Relaxed structures: TaVWSi6

Films of TaVWSi6 with (010) faces were cut to different thicknesses. Each has the bulk's composition, and bare surfaces. Indices refer to the conventional cell of the ordered crystal (Fmm2). The in-plane lattice was held at the bulk's, and all atoms relaxed.

The (010) surface of TaVWSi6 (Fmm2), 4.0 Å film, relaxed in r2SCAN:
9
Lattice="7.1616 -0.0007 0 -1.44 4.3079 0 0 0 15.6404" pbc="T T F"
Si 4.425 1.479 6.597
Si 1.395 2.861 6.605
Si 5.631 4.277 6.618
Ta 2.147 0.718 7.82
V -0.714 2.156 7.82
W 3.553 3.582 7.82
Si 4.425 1.479 9.043
Si 1.395 2.861 9.035
Si 5.631 4.277 9.022

The (010) surface of TaVWSi6 (Fmm2), 4.0 Å film, relaxed in PBEsol:
9
Lattice="7.1398 0 0 -1.4352 4.2936 0 0 0 15.6404" pbc="T T F"
Si 4.4 1.471 6.591
Si 1.389 2.851 6.599
Si 5.626 4.267 6.615
Ta 2.144 0.717 7.82
V -0.714 2.148 7.82
W 3.544 3.571 7.82
Si 4.4 1.471 9.05
Si 1.389 2.851 9.041
Si 5.626 4.267 9.025

The (010) surface of TaVWSi6 (Fmm2), 7.9 Å film, relaxed in r2SCAN:
18
Lattice="7.1616 -0.0007 0 -1.44 4.3079 0 0 0 19.5942" pbc="T T F"
Si 4.439 1.484 6.637
Si 1.402 2.863 6.64
Si 5.623 4.274 6.743
Ta 2.154 0.72 7.719
V -0.715 2.156 7.891
W 3.555 3.583 7.905
Si 4.327 1.446 9.148
Si 1.399 2.862 9.169
Si 5.704 4.301 9.186
Si 2.119 0.708 10.426
Si 6.424 2.147 10.409
Si 3.607 3.6 10.446
V 0.005 0.002 11.703
W 4.275 1.429 11.69
Ta 1.434 2.874 11.875
Si 6.343 2.12 12.852
Si 2.122 0.709 12.955
Si 3.719 3.638 12.957

The (010) surface of TaVWSi6 (Fmm2), 7.9 Å film, relaxed in PBEsol:
18
Lattice="7.1398 0 0 -1.4352 4.2936 0 0 0 19.5942" pbc="T T F"
Si 4.424 1.479 6.625
Si 1.397 2.854 6.622
Si 5.608 4.261 6.725
Ta 2.147 0.718 7.721
V -0.712 2.149 7.891
W 3.545 3.572 7.901
Si 4.311 1.441 9.146
Si 1.395 2.853 9.162
Si 5.69 4.289 9.182
Si 2.112 0.706 10.432
Si 6.407 2.142 10.412
Si 3.594 3.588 10.448
V 0.005 0.002 11.703
W 4.263 1.425 11.693
Ta 1.429 2.864 11.874
Si 6.326 2.115 12.869
Si 2.115 0.707 12.972
Si 3.706 3.626 12.97

The (010) surface of TaVWSi6 (Fmm2), 15.8 Å film, relaxed in r2SCAN:
36
Lattice="7.1616 -0.0007 0 -1.44 4.3079 0 0 0 27.5019" pbc="T T F"
Si 4.452 1.488 6.649
Si 1.409 2.866 6.654
Si 5.616 4.272 6.761
Ta 2.159 0.722 7.695
V 6.438 2.152 7.91
W 3.567 3.587 7.928
Si 4.322 1.445 9.166
Si 1.391 2.86 9.153
Si 5.714 4.305 9.212
Si 2.13 0.712 10.45
Si 6.417 2.145 10.482
Si 3.62 3.605 10.487
V 0.005 0.002 11.781
W 4.285 1.432 11.783
Ta 1.421 2.87 11.766
Si 2.118 0.708 13.082
Si 6.425 2.148 13.092
Si 3.61 3.601 13.08
Si 4.33 1.447 14.422
Si 1.398 2.862 14.419
Si 5.705 4.302 14.41
Ta 2.141 0.716 15.736
V -0.715 2.156 15.721
W 3.565 3.586 15.719
Si 4.34 1.451 17.015
Si 5.697 4.299 17.02
Si 1.41 2.866 17.052
Si 2.111 0.706 18.349
Si 6.434 2.151 18.29
Si 3.602 3.599 18.336
W 4.287 1.433 19.574
V 5.718 4.306 19.592
Ta 1.439 2.876 19.807
Si 6.337 2.118 20.741
Si 2.129 0.712 20.848
Si 3.732 3.642 20.853

The (010) surface of TaVWSi6 (Fmm2), 15.8 Å film, relaxed in PBEsol:
36
Lattice="7.1398 0 0 -1.4352 4.2936 0 0 0 27.5019" pbc="T T F"
Si 4.436 1.483 6.629
Si 1.404 2.856 6.635
Si 5.601 4.259 6.736
Ta 2.152 0.719 7.694
V 6.417 2.145 7.904
W 3.558 3.576 7.92
Si 1.388 2.851 9.145
Si 4.305 1.439 9.159
Si 5.702 4.293 9.201
Si 2.123 0.71 10.448
Si 6.398 2.139 10.475
Si 3.608 3.593 10.482
V 0.005 0.002 11.778
W 4.273 1.428 11.781
Ta 1.417 2.86 11.764
Si 2.112 0.706 13.083
Si 6.407 2.142 13.092
Si 3.598 3.589 13.08
Si 4.316 1.443 14.422
Si 1.394 2.853 14.419
Si 5.689 4.289 14.41
Ta 2.134 0.713 15.738
V -0.712 2.149 15.724
W 3.555 3.575 15.721
Si 4.326 1.446 17.02
Si 5.681 4.286 17.027
Si 1.405 2.856 17.054
Si 6.419 2.146 18.301
Si 3.587 3.586 18.343
Si 2.105 0.704 18.357
W 4.275 1.429 19.582
V 5.699 4.292 19.598
Ta 1.434 2.866 19.808
Si 6.319 2.112 20.766
Si 2.122 0.709 20.867
Si 3.718 3.63 20.873
